Relaxed structures: TiIrO4

Films of TiIrO4 with (010) faces were cut to different thicknesses. Each has the bulk's composition, and bare surfaces. Indices refer to the conventional cell of the ordered crystal (Cmmm). On the tetragonal axes of the simpler crystal in which Ti and Ir aren't told apart, (010) is of the type {110}. The in-plane lattice was held at the bulk's, and all atoms relaxed.

TiIrO4 (Cmmm), relaxed in PBE (VASP):
{"group": "Cmmm", "cell": {"a": 6.484, "b": 6.532, "c": 3.091}, "sites": [["Ir", "2c", 0, 0.5, 0.5], ["O", "4h", 0.1923, 0, 0.5], ["O", "4i", 0, 0.3055, 0], ["Ti", "2a", 0, 0, 0]]}

The (010) surface of TiIrO4 (Cmmm), 6.5 Å film, relaxed in PBE (VASP):
12
Lattice="6.4841 0 0 0 3.0913 0 0 0 18.7801" pbc="T T F"
O 0 0 6.396
Ir 0 1.546 7.587
O 2.028 1.546 7.647
O 4.456 1.546 7.647
Ti 3.242 0 7.983
O 0 0 8.978
O 3.242 0 9.802
Ti 0 0 10.797
O 1.214 1.546 11.134
O 5.27 1.546 11.134
Ir 3.242 1.546 11.193
O 3.242 0 12.384

The (010) surface of TiIrO4 (Cmmm), 9.8 Å film, relaxed in PBE (VASP):
18
Lattice="6.4841 0 0 0 3.0913 0 0 0 22.0395" pbc="T T F"
O 0 0 6.484
O 2.03 1.546 7.626
O 4.454 1.546 7.626
Ir 0 1.546 7.672
Ti 3.242 0 7.902
O 0 0 8.976
O 3.242 0 9.73
Ti 0 0 11.02
O 1.234 1.546 11.02
Ir 3.242 1.546 11.02
O 5.25 1.546 11.02
O 3.242 0 12.309
O 0 0 13.063
Ti 3.242 0 14.138
Ir 0 1.546 14.367
O 2.03 1.546 14.413
O 4.454 1.546 14.413
O 0 0 15.555

The (010) surface of TiIrO4 (Cmmm), 13.0 Å film, relaxed in PBE (VASP):
24
Lattice="6.4841 0 0 0 3.0913 0 0 0 25.2988" pbc="T T F"
O 0 0 6.45
Ir 0 1.546 7.634
O 2.031 1.546 7.625
O 4.453 1.546 7.625
Ti 3.242 0 7.931
O 0 0 8.94
O 3.242 0 9.752
Ti 0 0 10.944
O 1.243 1.546 10.988
O 5.241 1.546 10.988
Ir 3.242 1.546 11.081
O 3.242 0 12.338
O 0 0 12.961
Ir 0 1.546 14.218
O 1.999 1.546 14.311
O 4.485 1.546 14.311
Ti 3.242 0 14.354
O 0 0 15.546
O 3.242 0 16.359
Ti 0 0 17.368
O 1.211 1.546 17.673
Ir 3.242 1.546 17.665
O 5.273 1.546 17.673
O 3.242 0 18.849
